Relaxed structures: Cd2Ge2PAs3

In Cd2Ge2PAs3, one As atom in 12 (site 1 of 2) was replaced by Si or Sb. All runs used one cell of 32 atoms, in which the atoms and the lattice relaxed.

Si substituting for As (site 1 of 2) in Cd2Ge2PAs3 (C2), 1 in 12, spin-polarized, relaxed in r2SCAN (VASP):
32
Lattice="2.6763 5.9761 -5.2427 -2.6763 5.9761 5.2427 12.4992 0 0.016" pbc="T T T"
Cd 13.287 6 -4.503
As 5.135 4.551 -3.821
As 11.298 7.567 -3.769
Ge 9.456 6.05 -3.276
P 1.355 4.327 -2.648
P 7.595 7.324 -2.604
Ge 11.974 3.076 -1.971
Ge 5.736 6.05 -1.988
Ge 11.932 9.05 -1.944
As 3.861 7.52 -1.468
As 10.129 4.575 -1.437
Cd 8.141 2.993 -0.725
Cd 1.863 5.961 -0.736
Cd 8.015 8.936 -0.658
As 0 1.747 0
As 6.25 4.724 0.008
As 0 7.708 0
Si 6.25 10.744 0.008
Cd 4.359 2.993 0.741
Cd 4.484 8.936 0.674
Cd 10.636 5.961 0.752
As 2.37 4.575 1.453
As 8.638 7.52 1.484
Ge 0.525 3.076 1.987
Ge 6.763 6.05 2.004
Ge 0.567 9.05 1.96
P 4.904 7.324 2.62
P 11.144 4.327 2.664
Ge 3.044 6.05 3.292
As 7.364 4.551 3.837
As 1.201 7.567 3.785
Cd -0.788 6 4.519

Si substituting for As (site 1 of 2) in Cd2Ge2PAs3 (C2), 1 in 12, spin-polarized, relaxed in PBEsol (VASP):
32
Lattice="2.6713 5.918 -5.2029 -2.6713 5.918 5.2029 12.5487 0 0.0531" pbc="T T T"
Cd 13.318 5.943 -4.433
As 5.133 4.505 -3.795
As 11.333 7.487 -3.73
Ge 9.478 5.973 -3.242
P 13.888 4.303 -2.57
P 7.625 7.266 -2.565
Ge 5.754 5.998 -1.958
Ge 12.007 3.047 -1.922
Ge 11.986 8.972 -1.907
As 10.149 4.531 -1.375
As 3.869 7.455 -1.417
Cd 8.169 2.959 -0.702
Cd 1.87 5.913 -0.733
Cd 8.06 8.876 -0.652
As 0 1.7 0
As 6.274 4.651 0.027
As 0 7.618 0
Si 6.274 10.585 0.027
Cd 4.488 8.876 0.705
Cd 4.379 2.959 0.755
Cd 10.679 5.913 0.786
As 2.4 4.531 1.428
As 8.68 7.455 1.47
Ge 0.542 3.047 1.975
Ge 6.795 5.998 2.011
Ge 0.562 8.972 1.96
P -1.339 4.303 2.623
P 4.924 7.266 2.618
Ge 3.071 5.973 3.295
As 7.415 4.505 3.848
As 1.216 7.487 3.783
Cd -0.77 5.943 4.486

Sb substituting for As (site 1 of 2) in Cd2Ge2PAs3 (C2), 1 in 12, relaxed in r2SCAN (VASP):
32
Lattice="2.7221 5.9746 -5.2881 -2.7221 5.9746 5.2881 12.6266 0 -0.0285" pbc="T T T"
Cd 13.423 6.008 -4.593
As 5.096 4.563 -3.828
As 11.436 7.571 -3.811
Ge 9.591 6.095 -3.205
P 13.94 4.333 -2.702
P 7.669 7.317 -2.648
Ge 12.083 3.075 -2.012
Ge 5.784 6.051 -2.004
Ge 12.133 9.08 -2.02
As 3.892 7.515 -1.506
As 10.234 4.556 -1.416
Cd 1.858 5.983 -0.782
Cd 8.341 8.879 -0.755
Cd 8.206 2.984 -0.744
As 0 1.737 0
As 6.313 4.718 -0.014
As 0 7.735 0
Sb 6.313 10.624 -0.014
Cd 4.42 2.984 0.716
Cd 4.286 8.879 0.727
Cd 10.768 5.983 0.754
As 2.393 4.556 1.388
As 8.734 7.515 1.478
Ge 0.543 3.075 1.983
Ge 6.842 6.051 1.975
Ge 0.493 9.08 1.992
P 4.958 7.317 2.619
P -1.314 4.333 2.673
Ge 3.036 6.095 3.177
As 7.53 4.563 3.8
As 1.191 7.571 3.782
Cd -0.796 6.008 4.564

Sb substituting for As (site 1 of 2) in Cd2Ge2PAs3 (C2), 1 in 12, relaxed in PBEsol (VASP):
32
Lattice="2.7084 5.9475 -5.2601 -2.7084 5.9475 5.2601 12.615 0 -0.0018" pbc="T T T"
Cd 13.403 5.982 -4.538
As 5.094 4.545 -3.823
As 11.425 7.538 -3.792
Ge 9.574 6.069 -3.174
P 13.923 4.331 -2.662
P 7.657 7.3 -2.624
Ge 12.067 3.064 -1.978
Ge 5.778 6.024 -1.985
Ge 12.115 9.04 -1.987
As 3.878 7.481 -1.474
As 10.211 4.537 -1.371
Cd 1.856 5.956 -0.78
Cd 8.198 2.969 -0.729
Cd 8.332 8.835 -0.74
As 0 1.71 0
As 6.307 4.675 -0.001
As 0 7.678 0
Sb 6.307 10.556 -0.001
Cd 4.417 2.969 0.727
Cd 4.283 8.835 0.738
Cd 10.759 5.956 0.778
As 2.404 4.537 1.369
As 8.737 7.481 1.472
Ge 0.547 3.064 1.977
Ge 6.837 6.024 1.983
Ge 0.5 9.04 1.985
P 4.958 7.3 2.622
P -1.308 4.331 2.66
Ge 3.041 6.069 3.172
As 7.521 4.545 3.822
As 1.19 7.538 3.79
Cd -0.788 5.982 4.536
